Relaxed structures: GaAlAs2

Films of GaAlAs2 with (11-20) faces were cut to different thicknesses. Each has the bulk's composition, and bare surfaces. The in-plane lattice was held at the bulk's, and all atoms relaxed.

GaAlAs2 (P3m1), relaxed in r2SCAN+D4:
{"group": "P3m1", "cell": {"a": 3.986, "c": 6.565}, "sites": [["Al", "1a", 0, 0, 0.5007], ["As", "1a", 0, 0, 0.1259], ["As", "1c", "2/3", "1/3", 0.625], ["Ga", "1c", "2/3", "1/3", 0.9986]]}

The (11-20) surface of GaAlAs2 (P3m1), 4.0 Å film, relaxed in r2SCAN:
8
Lattice="6.5888 0 0 0 6.9291 0 0 0 14.9984" pbc="T T F"
As 5.643 3.518 6.31
As 2.348 5.707 6.286
Al 3.415 3.761 7.202
Ga 0.124 5.492 7.17
Al 3.415 0.296 7.797
Ga 0.124 2.027 7.829
As 5.643 0.054 8.689
As 2.348 2.242 8.712

The (11-20) surface of GaAlAs2 (P3m1), 4.0 Å film, relaxed in PBEsol:
8
Lattice="6.5784 0 0 0 6.9224 0 0 0 14.9984" pbc="T T F"
As 5.633 3.523 6.291
As 2.342 5.69 6.258
Al 3.411 3.755 7.223
Ga 0.125 5.492 7.181
Al 3.411 0.294 7.775
Ga 0.125 2.031 7.817
As 5.633 0.061 8.708
As 2.342 2.229 8.74

The (11-20) surface of GaAlAs2 (P3m1), 4.0 Å film, relaxed in r2SCAN+D4:
8
Lattice="6.5651 0 0 0 6.9032 0 0 0 14.9984" pbc="T T F"
As 5.624 3.494 6.298
As 2.341 5.696 6.275
Al 3.401 3.749 7.196
Ga 0.121 5.469 7.163
Al 3.401 0.298 7.803
Ga 0.121 2.018 7.835
As 5.624 0.042 8.7
As 2.341 2.245 8.724

The (11-20) surface of GaAlAs2 (P3m1), 8.0 Å film, relaxed in r2SCAN:
16
Lattice="6.5888 0 0 0 6.9291 0 0 0 18.9952" pbc="T T F"
As 5.745 3.358 6.298
As 2.445 5.874 6.283
Al 3.485 3.832 6.987
Ga 0.194 5.415 6.97
Ga 6.501 2.354 8.409
Al 3.194 6.884 8.389
As 5.685 0.013 8.507
As 2.399 2.297 8.522
As 5.685 3.478 10.488
As 2.399 5.761 10.473
Al 3.194 3.42 10.607
Ga 6.501 5.818 10.586
Al 3.485 0.367 12.008
Ga 0.194 1.95 12.025
As 2.445 2.41 12.712
As 5.745 6.822 12.697

The (11-20) surface of GaAlAs2 (P3m1), 8.0 Å film, relaxed in PBEsol:
16
Lattice="6.5784 0 0 0 6.9224 0 0 0 18.9952" pbc="T T F"
As 5.74 3.35 6.296
As 2.445 5.873 6.264
Al 3.492 3.848 7.035
Ga 0.204 5.4 6.994
Ga 6.482 2.361 8.417
Al 3.18 6.863 8.384
As 5.671 0.019 8.508
As 2.386 2.284 8.533
As 5.671 3.48 10.487
As 2.386 5.745 10.462
Al 3.18 3.402 10.611
Ga 6.482 5.822 10.579
Al 3.492 0.387 11.961
Ga 0.204 1.939 12.001
As 2.445 2.411 12.731
As 5.74 6.811 12.7

The (11-20) surface of GaAlAs2 (P3m1), 8.0 Å film, relaxed in r2SCAN+D4:
16
Lattice="6.5651 0 0 0 6.9032 0 0 0 18.9952" pbc="T T F"
As 5.727 3.337 6.296
As 2.438 5.86 6.281
Al 3.473 3.819 6.988
Ga 0.193 5.393 6.973
Ga 6.476 2.344 8.41
Al 3.18 6.859 8.389
As 5.663 0.01 8.511
As 2.39 2.291 8.526
As 5.663 3.462 10.484
As 2.39 5.743 10.469
Al 3.18 3.408 10.606
Ga 6.476 5.796 10.585
Al 3.473 0.367 12.007
Ga 0.193 1.941 12.023
As 2.438 2.408 12.714
As 5.727 6.788 12.699

The (11-20) surface of GaAlAs2 (P3m1), 12.0 Å film, relaxed in r2SCAN:
24
Lattice="6.5888 0 0 0 6.9291 0 0 0 22.992" pbc="T T F"
As 5.772 3.353 6.306
As 2.471 5.882 6.291
Al 3.51 3.835 6.971
Ga 0.22 5.413 6.962
Ga 6.529 2.349 8.421
Al 3.224 6.89 8.4
As 5.708 0.019 8.494
As 2.42 2.291 8.496
Al 3.233 3.451 10.524
As 5.709 3.462 10.476
As 2.424 5.775 10.461
Ga 6.543 5.781 10.518
As 2.424 2.311 12.531
Ga 6.543 2.317 12.474
Al 3.233 6.916 12.468
As 5.709 6.926 12.516
As 5.708 3.483 14.498
As 2.42 5.756 14.496
Al 3.224 3.426 14.592
Ga 6.529 5.814 14.571
Al 3.51 0.371 16.021
Ga 0.22 1.949 16.03
As 2.471 2.418 16.701
As 5.772 6.818 16.686

The (11-20) surface of GaAlAs2 (P3m1), 12.0 Å film, relaxed in PBEsol:
24
Lattice="6.5784 0 0 0 6.9224 0 0 0 22.992" pbc="T T F"
As 5.77 3.346 6.307
As 2.473 5.885 6.275
Al 3.518 3.853 7.017
Ga 0.232 5.399 6.988
Ga 6.514 2.355 8.427
Al 3.214 6.873 8.396
As 5.698 0.024 8.499
As 2.41 2.281 8.505
Al 3.223 3.441 10.528
As 5.698 3.46 10.477
As 2.414 5.764 10.455
Ga 6.527 5.777 10.517
As 2.414 2.303 12.537
Ga 6.527 2.316 12.475
Al 3.223 6.902 12.464
As 5.698 6.921 12.515
As 5.698 3.485 14.493
As 2.41 5.742 14.487
Al 3.214 3.412 14.596
Ga 6.514 5.816 14.565
Al 3.518 0.392 15.975
Ga 0.232 1.938 16.004
As 2.473 2.424 16.717
As 5.77 6.807 16.685

The (11-20) surface of GaAlAs2 (P3m1), 12.0 Å film, relaxed in r2SCAN+D4:
24
Lattice="6.5651 0 0 0 6.9032 0 0 0 22.992" pbc="T T F"
As 5.755 3.332 6.313
As 2.464 5.868 6.295
Al 3.497 3.822 6.978
Ga 0.22 5.392 6.971
Ga 6.504 2.34 8.43
Al 3.211 6.865 8.407
As 5.687 0.017 8.506
As 2.411 2.285 8.506
Al 3.221 3.439 10.528
As 5.688 3.448 10.478
As 2.415 5.755 10.463
Ga 6.52 5.759 10.523
As 2.415 2.303 12.529
Ga 6.52 2.307 12.469
Al 3.221 6.891 12.464
As 5.688 6.9 12.514
As 5.687 3.468 14.486
As 2.411 5.737 14.486
Al 3.211 3.413 14.585
Ga 6.504 5.792 14.562
Al 3.497 0.37 16.014
Ga 0.22 1.94 16.021
As 2.464 2.417 16.697
As 5.755 6.784 16.679

The (11-20) surface of GaAlAs2 (P3m1), 16.0 Å film, relaxed in r2SCAN:
32
Lattice="6.5888 0 0 0 6.9291 0 0 0 26.9888" pbc="T T F"
As 5.785 3.353 6.306
As 2.483 5.885 6.291
Al 3.522 3.836 6.966
Ga 0.233 5.413 6.961
Ga 6.539 2.352 8.423
Al 3.235 6.89 8.402
As 5.72 0.019 8.493
As 2.432 2.292 8.489
Al 3.248 3.456 10.511
As 5.724 3.458 10.483
As 2.439 5.78 10.467
Ga 6.558 5.777 10.512
As 5.72 0.003 12.505
As 2.433 2.304 12.509
Ga 6.56 2.311 12.485
Al 3.251 6.923 12.477
Al 3.251 3.458 14.512
As 5.72 3.468 14.484
As 2.433 5.768 14.48
Ga 6.56 5.776 14.504
As 2.439 2.315 16.522
Ga 6.558 2.312 16.476
Al 3.248 6.921 16.477
As 5.724 6.923 16.506
As 5.72 3.484 18.496
As 2.432 5.757 18.5
Al 3.235 3.425 18.587
Ga 6.539 5.816 18.565
Al 3.522 0.372 20.023
Ga 0.233 1.949 20.028
As 2.483 2.42 20.698
As 5.785 6.817 20.683

The (11-20) surface of GaAlAs2 (P3m1), 16.0 Å film, relaxed in PBEsol:
32
Lattice="6.5784 0 0 0 6.9224 0 0 0 26.9888" pbc="T T F"
As 5.783 3.346 6.309
As 2.485 5.889 6.278
Al 3.53 3.855 7.013
Ga 0.245 5.4 6.989
Ga 6.524 2.358 8.432
Al 3.226 6.873 8.402
As 5.711 0.024 8.5
As 2.422 2.282 8.499
Al 3.238 3.448 10.516
As 5.713 3.456 10.488
As 2.43 5.77 10.465
Ga 6.543 5.772 10.513
As 5.712 0.003 12.506
As 2.425 2.298 12.515
Ga 6.546 2.308 12.486
Al 3.245 6.913 12.473
Al 3.245 3.452 14.516
As 5.712 3.464 14.483
As 2.425 5.759 14.474
Ga 6.546 5.769 14.503
As 2.43 2.309 16.524
Ga 6.543 2.31 16.476
Al 3.238 6.909 16.473
As 5.713 6.918 16.501
As 5.711 3.485 18.488
As 2.422 5.744 18.49
Al 3.226 3.412 18.587
Ga 6.524 5.819 18.557
Al 3.53 0.394 19.976
Ga 0.245 1.939 20
As 2.485 2.427 20.711
As 5.783 6.807 20.68

The (11-20) surface of GaAlAs2 (P3m1), 16.0 Å film, relaxed in r2SCAN+D4:
32
Lattice="6.5651 0 0 0 6.9032 0 0 0 26.9888" pbc="T T F"
As 5.768 3.332 6.32
As 2.476 5.871 6.302
Al 3.509 3.823 6.98
Ga 0.232 5.392 6.977
Ga 6.514 2.343 8.44
Al 3.223 6.864 8.416
As 5.699 0.017 8.512
As 2.423 2.285 8.507
Al 3.236 3.444 10.523
As 5.702 3.445 10.494
As 2.43 5.759 10.476
Ga 6.535 5.754 10.525
As 5.699 0.003 12.509
As 2.423 2.295 12.514
Ga 6.537 2.302 12.488
Al 3.24 6.898 12.479
Al 3.24 3.446 14.51
As 5.699 3.454 14.48
As 2.423 5.747 14.475
Ga 6.537 5.753 14.5
As 2.43 2.308 16.513
Ga 6.535 2.303 16.464
Al 3.236 6.896 16.466
As 5.702 6.896 16.495
As 5.699 3.469 18.477
As 2.423 5.737 18.482
Ga 6.514 5.794 18.548
Al 3.223 3.413 18.573
Al 3.509 0.371 20.009
Ga 0.232 1.941 20.012
As 2.476 2.419 20.686
As 5.768 6.784 20.669
